Relaxed structures: Ni3Pt

In Ni3Pt, a fraction x of the Pt atoms was replaced by Co. Every composition used one cell of 8 atoms with 2 of these sites, and the atoms and the lattice relaxed.

Ni3Pt (P63/mmc), spin-polarized, relaxed in BEEF-vdW (VASP):
{"group": "P6_3/mmc", "cell": {"a": 5.198, "c": 4.238}, "sites": [["Ni", "6h", 0.1628, 0.3255, 0.25], ["Pt", "2d", "1/3", "2/3", 0.75]]}

Ni3Pt (P63/mmc), spin-polarized, relaxed in HSE06 (our DFT code):
{"group": "P6_3/mmc", "cell": {"a": 5.196, "c": 4.3}, "sites": [["Ni", "6h", 0.1644, 0.3288, 0.25], ["Pt", "2d", "1/3", "2/3", 0.75]]}

Ni6CoPt (P-6m2), spin-polarized, relaxed in BEEF-vdW (VASP):
{"group": "P-6m2", "cell": {"a": 5.109, "c": 4.171}, "sites": [["Co", "1b", 0, 0, 0.5], ["Ni", "3j", 0.3314, 0.1657, 0], ["Ni", "3k", 0.5043, 0.0085, 0.5], ["Pt", "1c", "1/3", "2/3", 0]]}

Ni3Co (P63/mmc), spin-polarized, relaxed in r2SCAN (our DFT code):
{"group": "P6_3/mmc", "cell": {"a": 4.922, "c": 4.038}, "sites": [["Co", "2d", "1/3", "2/3", 0.75], ["Ni", "6h", 0.1668, 0.3337, 0.25]]}

Ni3Co (P63/mmc), spin-polarized, relaxed in BEEF-vdW (VASP):
{"group": "P6_3/mmc", "cell": {"a": 5.001, "c": 4.086}, "sites": [["Co", "2d", "1/3", "2/3", 0.75], ["Ni", "6h", 0.1674, 0.3349, 0.25]]}
